Relaxed structures: In4NPAs2

Biaxial strain was applied to In4NPAs2 in the (10-10) plane. Positive strain is tensile. The atoms and the rest of the lattice relaxed, so that the only stress is the imposed one.

In4NPAs2 (P3m1), relaxed in r2SCAN+SOC:
{"group": "P3m1", "cell": {"a": 4.086, "c": 13.467}, "sites": [["As", "1c", "2/3", "1/3", 0.4218], ["As", "1c", "2/3", "1/3", 0.9496], ["In", "1b", "1/3", "2/3", 0.0273], ["In", "1b", "1/3", "2/3", 0.4975], ["In", "1c", "2/3", "1/3", 0.2252], ["In", "1c", "2/3", "1/3", 0.7543], ["N", "1b", "1/3", "2/3", 0.188], ["P", "1b", "1/3", "2/3", 0.6872]]}

In4NPAs2 (P3m1), relaxed in HSE06:
{"group": "P3m1", "cell": {"a": 4.087, "c": 13.431}, "sites": [["As", "1c", "2/3", "1/3", 0.4219], ["As", "1c", "2/3", "1/3", 0.95], ["In", "1b", "1/3", "2/3", 0.027], ["In", "1b", "1/3", "2/3", 0.4973], ["In", "1c", "2/3", "1/3", 0.2255], ["In", "1c", "2/3", "1/3", 0.7542], ["N", "1b", "1/3", "2/3", 0.1878], ["P", "1b", "1/3", "2/3", 0.6873]]}

In4NPAs2 (P3m1), -1.5% biaxial strain in the (10-10) plane, relaxed in r2SCAN:
{"group": "Cm", "cell": {"a": 7.186, "b": 4.026, "c": 13.266, "beta": 90.13}, "sites": [["As", "2a", 0.1593, 0.5, 0.4221], ["As", "2a", 0.1635, 0.5, 0.9502], ["In", "2a", 0.1667, 0.5, 0.7536], ["In", "2a", 0.1726, 0.5, 0.2247], ["In", "2a", 0.3309, 0, 0.4966], ["In", "2a", 0.3353, 0, 0.0269], ["N", "2a", 0.3346, 0, 0.1892], ["P", "2a", 0.3371, 0, 0.6877]]}

In4NPAs2 (P3m1), -1.5% biaxial strain in the (10-10) plane, relaxed in PBEsol:
{"group": "Cm", "cell": {"a": 7.155, "b": 4.006, "c": 13.236, "beta": 90.16}, "sites": [["As", "2a", 0.1586, 0.5, 0.4217], ["As", "2a", 0.1633, 0.5, 0.9499], ["In", "2a", 0.167, 0.5, 0.7535], ["In", "2a", 0.1721, 0.5, 0.224], ["In", "2a", 0.3305, 0, 0.4971], ["In", "2a", 0.3355, 0, 0.0274], ["N", "2a", 0.3354, 0, 0.1898], ["P", "2a", 0.3375, 0, 0.6877]]}

In4NPAs2 (P3m1), -1.5% biaxial strain in the (10-10) plane, relaxed in r2SCAN+SOC:
{"group": "Cm", "cell": {"a": 7.181, "b": 4.024, "c": 13.265, "beta": 90.13}, "sites": [["As", "2a", 0.1594, 0.5, 0.422], ["As", "2a", 0.1634, 0.5, 0.9501], ["In", "2a", 0.1668, 0.5, 0.7536], ["In", "2a", 0.1725, 0.5, 0.2247], ["In", "2a", 0.3309, 0, 0.4967], ["In", "2a", 0.3351, 0, 0.0269], ["N", "2a", 0.3346, 0, 0.1892], ["P", "2a", 0.3371, 0, 0.6877]]}

In4NPAs2 (P3m1), -1.5% biaxial strain in the (10-10) plane, relaxed in HSE06:
{"group": "Cm", "cell": {"a": 7.183, "b": 4.025, "c": 13.229, "beta": 90.13}, "sites": [["As", "2a", 0.1593, 0.5, 0.4223], ["As", "2a", 0.1634, 0.5, 0.9505], ["In", "2a", 0.1668, 0.5, 0.7534], ["In", "2a", 0.174, 0.5, 0.2249], ["In", "2a", 0.3306, 0, 0.4965], ["In", "2a", 0.3349, 0, 0.0266], ["N", "2a", 0.3339, 0, 0.1889], ["P", "2a", 0.3371, 0, 0.6878]]}

In4NPAs2 (P3m1), +1.5% biaxial strain in the (10-10) plane, relaxed in r2SCAN:
{"group": "Cm", "cell": {"a": 6.986, "b": 4.149, "c": 13.67, "beta": 90.05}, "sites": [["As", "2a", 0.3277, 0, 0.4216], ["As", "2a", 0.3299, 0, 0.9492], ["In", "2a", 0.1657, 0.5, 0.4982], ["In", "2a", 0.1682, 0.5, 0.0277], ["In", "2a", 0.333, 0, 0.7549], ["In", "2a", 0.3374, 0, 0.2258], ["N", "2a", 0.168, 0.5, 0.1869], ["P", "2a", 0.1701, 0.5, 0.6868]]}

In4NPAs2 (P3m1), +1.5% biaxial strain in the (10-10) plane, relaxed in PBEsol:
{"group": "Cm", "cell": {"a": 6.942, "b": 4.128, "c": 13.639, "beta": 90.07}, "sites": [["As", "2a", 0.327, 0, 0.4211], ["As", "2a", 0.3298, 0, 0.9487], ["In", "2a", 0.1656, 0.5, 0.4988], ["In", "2a", 0.1685, 0.5, 0.0284], ["In", "2a", 0.3331, 0, 0.7548], ["In", "2a", 0.337, 0, 0.2251], ["N", "2a", 0.1685, 0.5, 0.1874], ["P", "2a", 0.1704, 0.5, 0.6867]]}

In4NPAs2 (P3m1), +1.5% biaxial strain in the (10-10) plane, relaxed in r2SCAN+SOC:
{"group": "Cm", "cell": {"a": 6.984, "b": 4.147, "c": 13.669, "beta": 90.06}, "sites": [["As", "2a", 0.3278, 0, 0.4216], ["As", "2a", 0.3299, 0, 0.9492], ["In", "2a", 0.1657, 0.5, 0.4982], ["In", "2a", 0.1681, 0.5, 0.0277], ["In", "2a", 0.3331, 0, 0.7549], ["In", "2a", 0.3374, 0, 0.2258], ["N", "2a", 0.168, 0.5, 0.1869], ["P", "2a", 0.1701, 0.5, 0.6868]]}

In4NPAs2 (P3m1), +1.5% biaxial strain in the (10-10) plane, relaxed in HSE06:
{"group": "Cm", "cell": {"a": 6.987, "b": 4.148, "c": 13.632, "beta": 90.05}, "sites": [["As", "2a", 0.17, 0.5, 0.0505], ["As", "2a", 0.1722, 0.5, 0.5783], ["In", "2a", 0.1618, 0.5, 0.7739], ["In", "2a", 0.1671, 0.5, 0.2453], ["In", "2a", 0.3319, 0, 0.9725], ["In", "2a", 0.3345, 0, 0.502], ["N", "2a", 0.3324, 0, 0.8133], ["P", "2a", 0.3301, 0, 0.3131]]}

In4NPAs2 (P3m1), +3% biaxial strain in the (10-10) plane, relaxed in r2SCAN:
{"group": "Cm", "cell": {"a": 6.906, "b": 4.21, "c": 13.872, "beta": 90.05}, "sites": [["As", "2a", 0.3234, 0, 0.4215], ["As", "2a", 0.3265, 0, 0.9489], ["In", "2a", 0.1656, 0.5, 0.4988], ["In", "2a", 0.1691, 0.5, 0.028], ["In", "2a", 0.3326, 0, 0.7553], ["In", "2a", 0.3404, 0, 0.2262], ["N", "2a", 0.169, 0.5, 0.1858], ["P", "2a", 0.1733, 0.5, 0.6866]]}

In4NPAs2 (P3m1), +3% biaxial strain in the (10-10) plane, relaxed in PBEsol:
{"group": "Cm", "cell": {"a": 6.854, "b": 4.189, "c": 13.841, "beta": 90.08}, "sites": [["As", "2a", 0.1739, 0.5, 0.0517], ["As", "2a", 0.1777, 0.5, 0.579], ["In", "2a", 0.1605, 0.5, 0.7747], ["In", "2a", 0.1672, 0.5, 0.2447], ["In", "2a", 0.3303, 0, 0.9712], ["In", "2a", 0.3344, 0, 0.5005], ["N", "2a", 0.33, 0, 0.8137], ["P", "2a", 0.326, 0, 0.3135]]}

In4NPAs2 (P3m1), +3% biaxial strain in the (10-10) plane, relaxed in r2SCAN+SOC:
{"group": "Cm", "cell": {"a": 6.903, "b": 4.208, "c": 13.871, "beta": 90.06}, "sites": [["As", "2a", 0.3236, 0, 0.4215], ["As", "2a", 0.3264, 0, 0.9488], ["In", "2a", 0.1657, 0.5, 0.4989], ["In", "2a", 0.1689, 0.5, 0.0281], ["In", "2a", 0.3328, 0, 0.7553], ["In", "2a", 0.3402, 0, 0.2261], ["N", "2a", 0.169, 0.5, 0.1857], ["P", "2a", 0.1734, 0.5, 0.6866]]}

In4NPAs2 (P3m1), +3% biaxial strain in the (10-10) plane, relaxed in HSE06:
{"group": "Cm", "cell": {"a": 6.907, "b": 4.209, "c": 13.834, "beta": 90.04}, "sites": [["As", "2a", 0.3237, 0, 0.4216], ["As", "2a", 0.3265, 0, 0.9492], ["In", "2a", 0.1655, 0.5, 0.4987], ["In", "2a", 0.1688, 0.5, 0.0278], ["In", "2a", 0.3326, 0, 0.7551], ["In", "2a", 0.3414, 0, 0.2264], ["N", "2a", 0.1684, 0.5, 0.1856], ["P", "2a", 0.173, 0.5, 0.6867]]}

In4NPAs2 (P3m1), +3% biaxial strain in the (10-10) plane, other dimensions held, relaxed in r2SCAN:
{"group": "Cm", "cell": {"a": 7.08, "b": 4.21, "c": 13.872, "beta": 90.0}, "sites": [["As", "2a", 0.3287, 0, 0.4225], ["As", "2a", 0.3293, 0, 0.9497], ["In", "2a", 0.1664, 0.5, 0.498], ["In", "2a", 0.1674, 0.5, 0.0274], ["In", "2a", 0.3328, 0, 0.7547], ["In", "2a", 0.3388, 0, 0.226], ["N", "2a", 0.1667, 0.5, 0.1855], ["P", "2a", 0.1699, 0.5, 0.6872]]}

In4NPAs2 (P3m1), +3% biaxial strain in the (10-10) plane, other dimensions held, relaxed in PBEsol:
{"group": "Cm", "cell": {"a": 7.044, "b": 4.189, "c": 13.841, "beta": 90.0}, "sites": [["As", "2a", 0.1706, 0.5, 0.0508], ["As", "2a", 0.1716, 0.5, 0.5778], ["In", "2a", 0.1622, 0.5, 0.7748], ["In", "2a", 0.1672, 0.5, 0.2454], ["In", "2a", 0.3322, 0, 0.9719], ["In", "2a", 0.3335, 0, 0.5013], ["N", "2a", 0.3328, 0, 0.814], ["P", "2a", 0.33, 0, 0.3129]]}

In4NPAs2 (P3m1), +3% biaxial strain in the (10-10) plane, other dimensions held, relaxed in r2SCAN+SOC:
{"group": "Cm", "cell": {"a": 7.077, "b": 4.208, "c": 13.871, "beta": 90.0}, "sites": [["As", "2a", 0.3288, 0, 0.4224], ["As", "2a", 0.3293, 0, 0.9496], ["In", "2a", 0.1665, 0.5, 0.4982], ["In", "2a", 0.1673, 0.5, 0.0275], ["In", "2a", 0.3329, 0, 0.7547], ["In", "2a", 0.3387, 0, 0.2259], ["N", "2a", 0.1667, 0.5, 0.1855], ["P", "2a", 0.1699, 0.5, 0.6872]]}

In4NPAs2 (P3m1), +3% biaxial strain in the (10-10) plane, other dimensions held, relaxed in HSE06:
{"group": "Cm", "cell": {"a": 7.078, "b": 4.209, "c": 13.834, "beta": 90.0}, "sites": [["As", "2a", 0.3288, 0, 0.4225], ["As", "2a", 0.3292, 0, 0.9499], ["In", "2a", 0.1662, 0.5, 0.4979], ["In", "2a", 0.1673, 0.5, 0.0273], ["In", "2a", 0.3326, 0, 0.7546], ["In", "2a", 0.34, 0, 0.2262], ["N", "2a", 0.1663, 0.5, 0.1853], ["P", "2a", 0.1697, 0.5, 0.6872]]}
